Computed properties of NbCrMoN3 (Amm2)

NbCrMoN3 was derived from NbWMoN3 (Amm2; itself made from WN by substitution) by replacing W by Cr.

We optimised the atoms and lattice with plane-wave r2SCAN in VASP, keeping the symmetry. For comparison we relaxed it with PBEsol (VASP) and the machine-learned potential SevenNet-0.

Computing times, on virtual CPUs of a shared Intel Xeon server
Method | k-points | One run
r2SCAN (VASP) | 12×12×12 | not given
r2SCAN (GPAW) | 12×12×12 | 15 min on 8 CPUs
PBEsol (VASP) | 12×12×12 | not given
SevenNet-0 | n/a | under 1 s on 1 CPU
One run is the wall time to compute the 6-atom cell from scratch, at fixed geometry with those k-points, plus any analysis of its bands, orbitals and charges, which differs between methods.

The properties listed below are for a state with no moment on Cr. The density of states is a broadened average over interpolated bands, and can be 20% or more from the value at the Fermi level itself.

Property | Method and value
Formation energy (eV/atom) | r2SCAN gives −0.702, PBEsol gives −0.825, SevenNet-0 gives −0.544
Volume per atom (Å³) | r2SCAN gives 9.70, PBEsol gives 9.50, SevenNet-0 gives 10.05
Density of states at E_F (states/eV per atom) | r2SCAN gives 0.55, PBEsol gives 0.52

It has no band gap in r2SCAN, and the states at the Fermi level are mainly Cr d and Mo d.

At 0 K, SevenNet-0 finds it unstable, with imaginary vibration at the zone centre (down to 50i cm⁻¹).

The crystal is orthorhombic (Amm2). Its primitive cell in JSON:
{"lattice_angstrom": [[0.0, 0.0, -2.8457], [0.0, -2.7805, 0.0], [-7.3527, 0.0, 1.4229]], "species": ["N", "N", "N", "Nb", "Mo", "Cr"], "fractional": [[0.1064, 0.0, 0.2127], [0.777, 0.0, 0.5541], [0.4498, 0.0, 0.8995], [0.3374, 0.5, 0.6749], [0.6626, 0.5, 0.3252], [0.0001, 0.5, 0.0003]]}